Sc4TaNb3O16 (C2)

Sc4TaNb3O16 was built from ScTaO4 (P2/c) by rearranging the Sc and Ta atoms into a pattern of space group Pnc2, then replacing 75% of the Ta by Nb in an ordered pattern.

The geometry is from r2SCAN (VASP, 520 eV cutoff) under symmetry constraints. Single-point runs followed with the hybrid HSE06 (Quantum ESPRESSO). Values from PBEsol (VASP) follow a separate relaxation.

Computing times, on virtual CPUs of a shared Intel Xeon server
Method | k-points | One run
r2SCAN (VASP) | 4×4×4 | not given
PBEsol (VASP) | 4×4×4 | not given
HSE06 (Quantum ESPRESSO) | 2×2×2 | 27 min on 16 CPUs
One run is the wall time to compute the 24-atom cell from scratch, at fixed geometry with those k-points, plus any analysis of its bands, orbitals and charges, which differs between methods.

Optical values are for the mean permittivity over polarisations, from direct transitions, broadened by 0.1 eV or more, and lack excitons, local fields and phonons. They have a k-mesh of their own (6×6×6), which can leave them a few per cent off. For HSE06 they come from the transitions of r2SCAN, all moved by the difference between the direct gaps, which can jump by a few tenths of an eV where that gap changes its k-point or its bands. The onset of absorption is not the band gap. In tests on known crystals, it was typically 23% too low in PBEsol and 8% too low in r2SCAN, but 9% too high with the hybrid HSE06.

data_Sc4TaNb3O16
_symmetry_space_group_name_H-M 'C2'
_symmetry_Int_Tables_number 5
_cell_length_a 9.621
_cell_length_b 11.418
_cell_length_c 7.023
_cell_angle_alpha 90
_cell_angle_beta 133.14
_cell_angle_gamma 90
loop_
_atom_site_label
_atom_site_fract_x
_atom_site_fract_y
_atom_site_fract_z
O1 0.0487 0.0693 0.3377
O2 0.05 0.5689 0.3397
O3 0.2002 0.6788 0.189
O4 0.1995 0.1795 0.1889
O5 0.2392 0.4289 0.1902
O6 0.2371 0.9291 0.1863
O7 0.039 0.8188 0.338
O8 0.0391 0.3194 0.3401
Sc1 0 0.0361 0
Sc2 0 0.5364 0
Nb1 0.2513 0.2185 0.5009
Sc3 0.2504 0.2864 0.0006
Nb2 0 0.9694 0.5
Ta1 0 0.4659 0.5

Property | Method and value
Band gap (eV) | r2SCAN gives 3.82, HSE06 gives 4.91, PBEsol gives 3.32
Formation energy (eV/atom) | r2SCAN gives −3.421, PBEsol gives −3.205
Volume per atom (Å³) | r2SCAN gives 11.73, PBEsol gives 11.57
Onset of strong absorption (10 per μm), in eV | r2SCAN gives 4.23, HSE06 gives 5.26, PBEsol gives 3.78

In r2SCAN the gap is direct in this ordered cell; the valence edge is mainly O p; the conduction edge is mainly Nb d.